Computed properties of ZnSnS (P21/m)

ZnSnS was built from HgSnS (P21/m) by replacing Hg by Zn.

The geometry is from PBEsol (our DFT code, 420 eV cutoff) under symmetry constraints.

Computing times, on virtual CPUs of a shared AMD EPYC server
Method | k-points | One run
PBEsol (our DFT code) | 7×9×6 | 41 s on 1 CPU
r2SCAN (VASP) | 7×9×6 | not given
HISS+SOC (our DFT code) | 4×5×3 | 4.4 min on 4 CPUs
HSE06 (VASP) | 4×5×3 | not given
One run is the wall time to compute the 6-atom cell from scratch, at fixed geometry with those k-points, plus any analysis of its bands, orbitals and charges, which differs between methods.

The cell's proportions changed by 25% as it relaxed. The formation energy's elemental references include the S8 molecule. The density of states is a broadened average over interpolated bands, and can be 20% or more from the value at the Fermi level itself.

The crystal is monoclinic (P21/m). Its primitive cell in fractional coordinates:
a, b, c = 6.194, 4.057, 5.843 Å; α, β, γ = 90°, 118.05°, 90°
S 0.4887 0.75 0.7425
S 0.5113 0.25 0.2575
Sn 0.2176 0.75 0.9804
Sn 0.7824 0.25 0.0196
Zn 0.0784 0.75 0.4079
Zn 0.9216 0.25 0.5921

Property | PBEsol
Formation energy (eV/atom) | −0.167
Volume per atom (Å³) | 21.59
Bulk modulus (GPa) | 43
Density of states at E_F (states/eV per atom) | 0.21
Shear modulus (GPa) | 18
Debye temperature from elasticity (K) | 213
Highest phonon at Γ (cm⁻¹) | 265

It has no band gap in PBEsol. The machine-learned potential SevenNet-l3i5 has no result, as it relaxes the parent to another structure.

At 0 K, PBEsol finds no imaginary vibration at the zone centre.